Computed properties of In7Ga (Cmmm)

The starting structure is that of In (I4/mmm), with 1/8 of the In replaced by Ga in one ordered arrangement.

How was it computed?
We optimised the atoms and lattice with plane-wave PBE in VASP, keeping the symmetry. For comparison we relaxed it with the machine-learned potential PET-OMat-S.

Computing times, on virtual CPUs of a shared server
Method | k-points | One run
PBE (VASP) | 7×7×6 | 3.8 min on 2 CPUs
PET-OMat-S | n/a | under 1 s on 1 CPU
One run is the wall time to compute the 8-atom cell from scratch, at fixed geometry with those k-points, plus any analysis of its bands, orbitals and charges, which differs between methods.

The density of states is a broadened average over interpolated bands, and can be 20% or more from the value at the Fermi level itself.

What does the calculation predict?
Method | Formation energy (eV/atom) | Volume per atom (Å³) | Density of states at E_F (states/eV per atom)
PBE | 0.014 | 26.44 | 0.46
PET-OMat-S | 0.012 | 26.31 | n/a

It has no band gap in PBE, and the states at the Fermi level are mainly In p and In s.

What is known of its stability?
At 0 K, PET-OMat-S finds almost no stiffness against one strain.

Where are the atoms?
data_In7Ga
_symmetry_space_group_name_H-M 'Cmmm'
_symmetry_Int_Tables_number 65
_cell_length_a 6.47
_cell_length_b 9.749
_cell_length_c 6.706
_cell_angle_alpha 90
_cell_angle_beta 90
_cell_angle_gamma 90
loop_
_atom_site_label
_atom_site_fract_x
_atom_site_fract_y
_atom_site_fract_z
Ga1 0 0 0.5
In1 0.25 0.25 0.2556
In2 0 0 0
In3 0 0.5 0
In4 0 0.5 0.5